Relaxed structures: TiIrRhIn

In TiIrRhIn, one In atom in 8 was replaced by Mg or Sn. All runs used one cell of 32 atoms, in which the atoms and the lattice relaxed.

TiIrRhIn (I-4m2), relaxed in r2SCAN+SOC:
{"group": "I-4m2", "cell": {"a": 4.215, "c": 7.017}, "sites": [["In", "2b", 0, 0, 0.5], ["Ir", "2c", 0, 0.5, 0.25], ["Rh", "2d", 0, 0.5, 0.75], ["Ti", "2a", 0, 0, 0]]}

Mg substituting for In in TiIrRhIn (I-4m2), 1 in 8, relaxed in r2SCAN:
{"group": "I-4m2", "cell": {"a": 8.465, "c": 13.822}, "sites": [["In", "2b", 0, 0, 0.5], ["In", "4f", 0, 0.5, 0.5001], ["In", "8h", 0.25, 0.25, 0.25], ["Ir", "8i", 0, 0.2466, 0.8774], ["Ir", "8i", 0, 0.2505, 0.3747], ["Mg", "2a", 0, 0, 0], ["Rh", "8i", 0, 0.2469, 0.1224], ["Rh", "8i", 0, 0.2506, 0.6254], ["Ti", "2c", 0, 0.5, 0.25], ["Ti", "2d", 0, 0.5, 0.75], ["Ti", "4e", 0, 0, 0.247], ["Ti", "8g", 0.2488, 0.2488, 0]]}

Mg substituting for In in TiIrRhIn (I-4m2), 1 in 8, relaxed in PBEsol:
{"group": "I-4m2", "cell": {"a": 8.392, "c": 13.85}, "sites": [["In", "2b", 0, 0, 0.5], ["In", "4f", 0, 0.5, 0.5001], ["In", "8h", 0.25, 0.25, 0.25], ["Ir", "8i", 0, 0.2467, 0.8773], ["Ir", "8i", 0, 0.2505, 0.3747], ["Mg", "2a", 0, 0, 0], ["Rh", "8i", 0, 0.2471, 0.1225], ["Rh", "8i", 0, 0.2504, 0.6254], ["Ti", "2c", 0, 0.5, 0.25], ["Ti", "2d", 0, 0.5, 0.75], ["Ti", "4e", 0, 0, 0.247], ["Ti", "8g", 0.2489, 0.2489, 0]]}

Mg substituting for In in TiIrRhIn (I-4m2), 1 in 8, relaxed in r2SCAN+SOC:
{"group": "I-4m2", "cell": {"a": 8.459, "c": 13.841}, "sites": [["In", "2b", 0, 0, 0.5], ["In", "4f", 0, 0.5, 0.5001], ["In", "8h", 0.25, 0.25, 0.25], ["Ir", "8i", 0, 0.2467, 0.8774], ["Ir", "8i", 0, 0.2505, 0.3747], ["Mg", "2a", 0, 0, 0], ["Rh", "8i", 0, 0.2469, 0.1223], ["Rh", "8i", 0, 0.2505, 0.6254], ["Ti", "2c", 0, 0.5, 0.25], ["Ti", "2d", 0, 0.5, 0.75], ["Ti", "4e", 0, 0, 0.247], ["Ti", "8g", 0.2489, 0.2489, 0]]}

Mg substituting for In in TiIrRhIn (I-4m2), 1 in 8, relaxed in HSE06:
{"group": "I-4m2", "cell": {"a": 8.45, "c": 13.734}, "sites": [["In", "2b", 0, 0, 0.5], ["In", "4f", 0, 0.5, 0.5002], ["In", "8h", 0.2498, 0.2502, 0.25], ["Ir", "8i", 0, 0.2468, 0.8772], ["Ir", "8i", 0, 0.2507, 0.3748], ["Mg", "2a", 0, 0, 0], ["Rh", "8i", 0, 0.2469, 0.1222], ["Rh", "8i", 0, 0.2505, 0.6254], ["Ti", "2c", 0, 0.5, 0.25], ["Ti", "2d", 0, 0.5, 0.75], ["Ti", "4e", 0, 0, 0.2468], ["Ti", "8g", 0.2487, 0.2487, 0]]}

Sn substituting for In in TiIrRhIn (I-4m2), 1 in 8, relaxed in r2SCAN:
{"group": "I-4m2", "cell": {"a": 8.404, "c": 14.122}, "sites": [["In", "2b", 0, 0, 0.5], ["In", "4f", 0, 0.5, 0.0002], ["In", "8h", 0.2498, 0.2502, 0.75], ["Ir", "8i", 0, 0.249, 0.876], ["Ir", "8i", 0, 0.2501, 0.3748], ["Rh", "8i", 0, 0.2494, 0.1244], ["Rh", "8i", 0, 0.2505, 0.6251], ["Sn", "2a", 0, 0, 0], ["Ti", "2c", 0, 0.5, 0.25], ["Ti", "2d", 0, 0.5, 0.75], ["Ti", "4e", 0, 0, 0.2509], ["Ti", "8g", 0.2486, 0.2486, 0.5]]}

Sn substituting for In in TiIrRhIn (I-4m2), 1 in 8, relaxed in PBEsol:
{"group": "I-4m2", "cell": {"a": 8.332, "c": 14.145}, "sites": [["In", "2b", 0, 0, 0.5], ["In", "4f", 0, 0.5, 0.0001], ["In", "8h", 0.2498, 0.2502, 0.75], ["Ir", "8i", 0, 0.2493, 0.8759], ["Ir", "8i", 0, 0.2501, 0.3748], ["Rh", "8i", 0, 0.2495, 0.1245], ["Rh", "8i", 0, 0.2505, 0.6251], ["Sn", "2a", 0, 0, 0], ["Ti", "2c", 0, 0.5, 0.25], ["Ti", "2d", 0, 0.5, 0.75], ["Ti", "4e", 0, 0, 0.251], ["Ti", "8g", 0.2485, 0.2485, 0.5]]}

Sn substituting for In in TiIrRhIn (I-4m2), 1 in 8, relaxed in r2SCAN+SOC:
{"group": "I-4m2", "cell": {"a": 8.401, "c": 14.136}, "sites": [["In", "2b", 0, 0, 0.5], ["In", "4f", 0, 0.5, 0.0001], ["In", "8h", 0.2498, 0.2502, 0.75], ["Ir", "8i", 0, 0.249, 0.876], ["Ir", "8i", 0, 0.2501, 0.3748], ["Rh", "8i", 0, 0.2494, 0.1244], ["Rh", "8i", 0, 0.2505, 0.6251], ["Sn", "2a", 0, 0, 0], ["Ti", "2c", 0, 0.5, 0.25], ["Ti", "2d", 0, 0.5, 0.75], ["Ti", "4e", 0, 0, 0.251], ["Ti", "8g", 0.2486, 0.2486, 0.5]]}

Sn substituting for In in TiIrRhIn (I-4m2), 1 in 8, relaxed in HSE06:
{"group": "I-4m2", "cell": {"a": 8.394, "c": 14.016}, "sites": [["In", "2b", 0, 0, 0.5], ["In", "4f", 0, 0.5, 0.0002], ["In", "8h", 0.2498, 0.2502, 0.75], ["Ir", "8i", 0, 0.2488, 0.8761], ["Ir", "8i", 0, 0.2501, 0.3748], ["Rh", "8i", 0, 0.2492, 0.1243], ["Rh", "8i", 0, 0.2505, 0.6251], ["Sn", "2a", 0, 0, 0], ["Ti", "2c", 0, 0.5, 0.25], ["Ti", "2d", 0, 0.5, 0.75], ["Ti", "4e", 0, 0, 0.2509], ["Ti", "8g", 0.2486, 0.2486, 0.5]]}
